Computed properties of Hg2Zn3Se2Te3 (R3m)

This crystal was derived from Cd2Zn3Se2Te3 (R3m; itself made from ZnTe by substitution) by replacing Cd by Hg.

Method
Structure relaxed by r2SCAN in our DFT code. Relaxed separately: the hybrid HSE06 (our DFT code).

Computing times, on virtual CPUs of a shared AMD EPYC server
Method | k-points | One run
r2SCAN (our DFT code) | 6×6×6 | 2.9 min on 1 CPU
r2SCAN+D4 (our DFT code) | 6×6×6 | 1.9 min on 1 CPU
MGGAC (VASP) | 6×6×6 | not given
M06-SX (VASP) | 4×4×4 | not given
HSE06 (our DFT code) | 4×4×4 | 3.8 min on 4 CPUs
One run is the wall time to compute the 10-atom cell from scratch, at fixed geometry with those k-points, plus any analysis of its bands, orbitals and charges, which differs between methods. Semilocal runs correct the energies, forces and stresses of HSE06 (our DFT code) for a coarse k-mesh, and a single run's time leaves them out.

Spin-orbit coupling is left out of the properties listed below, though the crystal holds Hg and Te. For the thermal conductivity, force constants were fitted to randomly displaced supercells, with k-meshes of their own, for the phonons' Boltzmann equation with three-phonon, four-phonon and isotope scattering. The crystal is perfect, ordered and at its 0 K volume, and conduction and scattering by electrons are left out. With r2SCAN or PBEsol, half of about 90 measured crystals came within a fifth and nine in ten within a factor of 2, not counting the softest and most anharmonic, for which no value is given. Heat that tunnels between modes is added, by Wigner's formula. Where a gap was too narrow for Born charges, long-range dipole forces are left out, which in tests changed a value by up to about 10%. Where vibrations are sensitive to thermal motion, as here, PBEsol has typically come out a sixth too low. A random alloy can conduct several times less than an ordered one, and tens of times less if its masses differ widely. A learned potential lacks long-range dipole forces, and is typically 10 to 25% from DFT. The HSE06 k-mesh is coarse, which can put its gap about 0.1 eV off.

Structure
The crystal is trigonal (R3m). Its primitive cell in JSON:
{"lattice_angstrom": [[-4.3304, 0.0, 0.0], [2.1652, -3.7502, 0.0], [2.1652, 1.2501, 17.7568]], "species": ["Zn", "Zn", "Zn", "Se", "Se", "Hg", "Hg", "Te", "Te", "Te"], "fractional": [[0.9957, 0.4978, 0.4935], [0.1972, 0.0986, 0.2958], [0.4127, 0.7063, 0.119], [0.0872, 0.5436, 0.6308], [0.5047, 0.7524, 0.2571], [0.6082, 0.3041, 0.9123], [0.7899, 0.895, 0.6849], [0.8953, 0.9476, 0.8429], [0.2962, 0.1481, 0.4443], [0.7129, 0.3565, 0.0694]]}

Stability
At 0 K, r2SCAN finds no imaginary vibration at the zone centre.

Properties
Band gap (eV): r2SCAN gives 0.00, HSE06 gives 0.29
Formation energy (eV/atom): r2SCAN gives −0.457, HSE06 gives −0.518
Volume per atom (Å³): r2SCAN gives 28.84, HSE06 gives 29.07
Mean lattice thermal conductivity at 300 K (W/(m K)): r2SCAN gives 0.77

It has no band gap in r2SCAN. The machine-learned potential PET-MAD-S 1.6 disagrees on the mean lattice thermal conductivity at 300 K, giving 1.23 W/(m K). PBEsol in our DFT code disagrees on the mean lattice thermal conductivity at 300 K, giving 1.06 W/(m K).